Relaxed structures: Cs3BiSbBr9

In Cs3BiSbBr9, every Br atom was replaced by Cl or I. Each began in the structure of Cs3BiSbBr9, and the atoms and the lattice relaxed within its symmetry.

Cs3BiSbI9 (P3m1), held on the lattice of Cs3BiSbBr9, relaxed in PBE (VASP):
{"group": "P3m1", "cell": {"a": 8.184, "c": 10.02}, "sites": [["Bi", "1c", "2/3", "1/3", 0.8053], ["Cs", "1a", 0, 0, 0.6691], ["Cs", "1b", "1/3", "2/3", 0.9985], ["Cs", "1c", "2/3", "1/3", 0.3333], ["I", "3d", 0.0211, 0.5105, 0.6546], ["I", "3d", 0.1733, 0.3465, 0.3425], ["I", "3d", 0.3316, 0.1658, 0.0023], ["Sb", "1a", 0, 0, 0.1956]]}
